Relaxed structures: ScNiZn3

One point defect at a time was put into ScNiZn3: Zn-on-Ni antisite; Zn interstitial. The perfect cell has 30 atoms. Its lattice was held, and the atoms relaxed.

ScNiZn3 (Pm-3m), relaxed in r2SCAN:
{"group": "Pm-3m", "cell": {"a": 6.06}, "sites": [["Ni", "3d", 0, 0, 0.5], ["Sc", "3c", 0, 0.5, 0.5], ["Zn", "1b", 0.5, 0.5, 0.5], ["Zn", "8g", 0.2135, 0.2135, 0.2135]]}

ScNiZn3 (Pm-3m), relaxed in PBEsol:
{"group": "Pm-3m", "cell": {"a": 6.025}, "sites": [["Ni", "3d", 0, 0, 0.5], ["Sc", "3c", 0, 0.5, 0.5], ["Zn", "1b", 0.5, 0.5, 0.5], ["Zn", "8g", 0.2143, 0.2143, 0.2143]]}

A neutral Zn-on-Ni antisite in ScNiZn3 (Pm-3m), 30-atom cell, relaxed in r2SCAN:
{"group": "I4/mmm", "cell": {"a": 8.57, "c": 12.12}, "sites": [["Ni", "2b", 0, 0, 0.5], ["Ni", "8f", 0.25, 0.25, 0.25], ["Sc", "4d", 0, 0.5, 0.25], ["Sc", "8h", 0.2487, 0.2487, 0.5], ["Zn", "2a", 0, 0, 0], ["Zn", "4c", 0, 0.5, 0], ["Zn", "16n", 0, 0.2135, 0.3572], ["Zn", "16n", 0, 0.2189, 0.1452]]}

A neutral Zn-on-Ni antisite in ScNiZn3 (Pm-3m), 30-atom cell, relaxed in PBEsol:
{"group": "I4/mmm", "cell": {"a": 8.52, "c": 12.049}, "sites": [["Ni", "2b", 0, 0, 0.5], ["Ni", "8f", 0.25, 0.25, 0.25], ["Sc", "4d", 0, 0.5, 0.25], ["Sc", "8h", 0.2489, 0.2489, 0.5], ["Zn", "2a", 0, 0, 0], ["Zn", "4c", 0, 0.5, 0], ["Zn", "16n", 0, 0.2143, 0.3576], ["Zn", "16n", 0, 0.2195, 0.1447]]}

A neutral Zn interstitial in ScNiZn3 (Pm-3m), 30-atom cell, relaxed in r2SCAN:
{"group": "Fm-3m", "cell": {"a": 12.12}, "sites": [["Ni", "24e", 0, 0, 0.2528], ["Sc", "24d", 0, 0.25, 0.25], ["Zn", "4b", 0, 0, 0.5], ["Zn", "8c", 0.25, 0.25, 0.25], ["Zn", "32f", 0.1071, 0.1071, 0.1071], ["Zn", "32f", 0.1174, 0.1174, 0.3826]]}

A neutral Zn interstitial in ScNiZn3 (Pm-3m), 30-atom cell, relaxed in PBEsol:
{"group": "Fm-3m", "cell": {"a": 12.049}, "sites": [["Ni", "24e", 0, 0, 0.2532], ["Sc", "24d", 0, 0.25, 0.25], ["Zn", "4b", 0, 0, 0.5], ["Zn", "8c", 0.25, 0.25, 0.25], ["Zn", "32f", 0.1073, 0.1073, 0.1073], ["Zn", "32f", 0.118, 0.118, 0.382]]}
